Relaxed structures: Hf6CoGa2

In Hf6CoGa2 at 8 GPa, every Co atom was replaced by Fe, Cu, Ru or Ir. Each began in the structure of Hf6CoGa2, and the atoms and the lattice relaxed at 8 GPa within its symmetry.

Hf6CoGa2 (P-62m), at 8 GPa, relaxed in PBEsol (GPAW):
{"group": "P-62m", "cell": {"a": 7.564, "c": 3.217}, "sites": [["Co", "1a", 0, 0, 0], ["Ga", "2d", "1/3", "2/3", 0.5], ["Hf", "3f", 0, 0.6, 0], ["Hf", "3g", 0, 0.2535, 0.5]]}

Hf6FeGa2 (P-62m), at 8 GPa, relaxed in r2SCAN (VASP):
{"group": "P-62m", "cell": {"a": 7.582, "c": 3.242}, "sites": [["Fe", "1a", 0, 0, 0], ["Ga", "2d", "1/3", "2/3", 0.5], ["Hf", "3f", 0, 0.6013, 0], ["Hf", "3g", 0, 0.251, 0.5]]}

Hf6FeGa2 (P-62m), at 8 GPa, relaxed in PBEsol (GPAW):
{"group": "P-62m", "cell": {"a": 7.57, "c": 3.211}, "sites": [["Fe", "1a", 0, 0, 0], ["Ga", "2d", "1/3", "2/3", 0.5], ["Hf", "3f", 0, 0.6025, 0], ["Hf", "3g", 0, 0.2534, 0.5]]}

Hf6CuGa2 (P-62m), at 8 GPa, relaxed in r2SCAN (VASP):
{"group": "P-62m", "cell": {"a": 7.579, "c": 3.301}, "sites": [["Cu", "1a", 0, 0, 0], ["Ga", "2d", "1/3", "2/3", 0.5], ["Hf", "3f", 0, 0.6005, 0], ["Hf", "3g", 0, 0.2617, 0.5]]}

Hf6CuGa2 (P-62m), at 8 GPa, relaxed in PBEsol (GPAW):
{"group": "P-62m", "cell": {"a": 7.569, "c": 3.271}, "sites": [["Cu", "1a", 0, 0, 0], ["Ga", "2d", "1/3", "2/3", 0.5], ["Hf", "3f", 0, 0.6015, 0], ["Hf", "3g", 0, 0.2635, 0.5]]}

Hf6RuGa2 (P-62m), at 8 GPa, relaxed in r2SCAN (VASP):
{"group": "P-62m", "cell": {"a": 7.683, "c": 3.244}, "sites": [["Ga", "2d", "1/3", "2/3", 0.5], ["Hf", "3f", 0, 0.6009, 0], ["Hf", "3g", 0, 0.264, 0.5], ["Ru", "1a", 0, 0, 0]]}

Hf6RuGa2 (P-62m), at 8 GPa, relaxed in PBEsol (GPAW):
{"group": "P-62m", "cell": {"a": 7.669, "c": 3.21}, "sites": [["Ga", "2d", "1/3", "2/3", 0.5], ["Hf", "3f", 0, 0.6021, 0], ["Hf", "3g", 0, 0.2658, 0.5], ["Ru", "1a", 0, 0, 0]]}

Hf6IrGa2 (P-62m), at 8 GPa, relaxed in r2SCAN (VASP):
{"group": "P-62m", "cell": {"a": 7.68, "c": 3.281}, "sites": [["Ga", "2d", "1/3", "2/3", 0.5], ["Hf", "3f", 0, 0.6005, 0], ["Hf", "3g", 0, 0.2658, 0.5], ["Ir", "1a", 0, 0, 0]]}

Hf6IrGa2 (P-62m), at 8 GPa, relaxed in PBEsol (GPAW):
{"group": "P-62m", "cell": {"a": 7.668, "c": 3.245}, "sites": [["Ga", "2d", "1/3", "2/3", 0.5], ["Hf", "3f", 0, 0.6018, 0], ["Hf", "3g", 0, 0.2679, 0.5], ["Ir", "1a", 0, 0, 0]]}

Hf6IrGa2 (P-62m), at 8 GPa, relaxed in LDA (VASP):
{"group": "P-62m", "cell": {"a": 7.58, "c": 3.211}, "sites": [["Ga", "2d", "1/3", "2/3", 0.5], ["Hf", "3f", 0, 0.6001, 0], ["Hf", "3g", 0, 0.2693, 0.5], ["Ir", "1a", 0, 0, 0]]}
